Orthorhombic WInO4 from first principles

The starting structure is a calculated one, made by putting other elements into a structure from the Materials Project or the Crystallography Open Database and relaxing it with the learned potential PET-OMat.

We optimised the atoms and lattice with plane-wave r2SCAN in VASP, keeping the symmetry. We then ran the hybrid HSE06 (VASP) on the result. For comparison we relaxed it with PBEsol (VASP) and the machine-learned potential MACE-MPA-0.

Computing times, on virtual CPUs of a shared Intel Xeon server
Method | k-points | One run
r2SCAN (VASP) | 8×8×13 | not given
r2SCAN (GPAW) | 8×8×13 | 3.9 min on 8 CPUs
PBEsol (VASP) | 8×8×13 | not given
TPSS (VASP) | 8×8×13 | not given
HSE06 (VASP) | 6×6×10 | not given
MACE-MPA-0 | n/a | under 1 s on 1 CPU
One run is the wall time to compute the 6-atom cell from scratch, at fixed geometry with those k-points, plus any analysis of its bands, orbitals and charges, which differs between methods. HSE06 (VASP) takes its exact exchange from every second k-point along each axis.

HSE06 tends to make a metal's bands too wide and its moments too large, so a GGA is often nearer to measurement. The density of states is a broadened average over interpolated bands, and can be 20% or more from the value at the Fermi level itself. A review of the runs doubts the density of states from HSE06 (VASP), as the k-mesh, or the interpolation on it, may be too coarse.

The crystal is orthorhombic (Cmmm). Its primitive cell in extended XYZ format, in Å:
6
Lattice="-3.5033 3.3904 0 3.5033 3.3904 0 0 0 -3.0615" pbc="T T T"
O 0 1.492 -1.531
O 0 5.289 -1.531
O -1.344 3.39 0
O 1.344 3.39 0
In 0 0 0
W 0 3.39 -1.531

Property | Method and value
Formation energy (eV/atom) | r2SCAN gives −2.011, PBEsol gives −1.873
Volume per atom (Å³) | r2SCAN gives 12.12, PBEsol gives 12.09, MACE-MPA-0 gives 12.73
Bulk modulus (GPa) | MACE-MPA-0 gives 182
Density of states at E_F (states/eV per atom) | r2SCAN gives 0.18, HSE06 gives 0.06, PBEsol gives 0.22
Highest phonon at Γ (cm⁻¹) | PBEsol gives 786, MACE-MPA-0 gives 753

It has no band gap in r2SCAN, and the states at the Fermi level are mainly W d. It has none in HSE06 either.

At 0 K, PBEsol finds no imaginary vibration at the zone centre.